TaNbPd2 (Pmma)

TaNbPd2 was built from TaPd (P4/nmm) by making a 1 + 1 superlattice of Ta and Nb (110) planes.

We optimised the atoms and lattice with plane-wave r2SCAN in our DFT code, keeping the symmetry. We then ran the hybrid HSE12+SOC (our DFT code) on the result. For comparison we relaxed it with the hybrid HSE06 (our DFT code) and PBEsol (our DFT code).

Computing times, on virtual CPUs of a shared AMD EPYC server
Method | k-points | One run
r2SCAN (our DFT code) | 8×8×6 | 2.2 min on 1 CPU
r2SCAN (VASP) | 8×8×6 | not given
PBEsol (our DFT code) | 8×8×6 | 62 s on 1 CPU
MVS (VASP) | 8×8×6 | not given
revTPSS (VASP) | 8×8×6 | not given
HSE12+SOC (our DFT code) | 8×8×6 | 22 min on 16 CPUs
HSE06 (our DFT code) | 8×8×6 | 2.5 min on 8 CPUs
One run is the wall time to compute the 8-atom cell from scratch, at fixed geometry with those k-points, plus any analysis of its bands, orbitals and charges, which differs between methods.

HSE06 tends to make a metal's bands too wide and its moments too large, so a GGA is often nearer to measurement. HSE12+SOC tends to make a metal's bands too wide and its moments too large, so a GGA is often nearer to measurement. HSE12 is a refit of the screened hybrid HSE06, with more exact exchange. The density of states is a broadened average over interpolated bands, and can be 20% or more from the value at the Fermi level itself.

The crystal is orthorhombic (Pmma). Its primitive cell in extended XYZ format, in Å:
8
Lattice="0 4.6678 0 0 0 4.6649 6.0523 0 0" pbc="T T T"
Pd 2.235 3.501 1.166
Pd 2.235 1.167 3.499
Pd 3.817 1.167 1.166
Pd 3.817 3.501 3.499
Nb 5.19 3.501 1.166
Nb 0.862 1.167 1.166
Ta 5.162 1.167 3.499
Ta 0.891 3.501 3.499

Property | Method and value
Formation energy (eV/atom) | r2SCAN gives −0.336, HSE06 gives −0.450, PBEsol gives −0.331
Volume per atom (Å³) | r2SCAN gives 16.47, HSE06 gives 16.38, PBEsol gives 16.15
Bulk modulus (GPa) | PBEsol gives 217
Density of states within 0.4 eV of E_F (states/eV per atom) | r2SCAN gives 0.68, HSE06 gives 0.50, PBEsol gives 0.71, HSE12+SOC gives 0.43
Shear modulus (GPa) | PBEsol gives 53
Debye temperature from elasticity (K) | PBEsol gives 273

It has no band gap in r2SCAN. It has none in HSE12+SOC or HSE06 either.

At 0 K, PBEsol finds no imaginary vibration at the zone centre.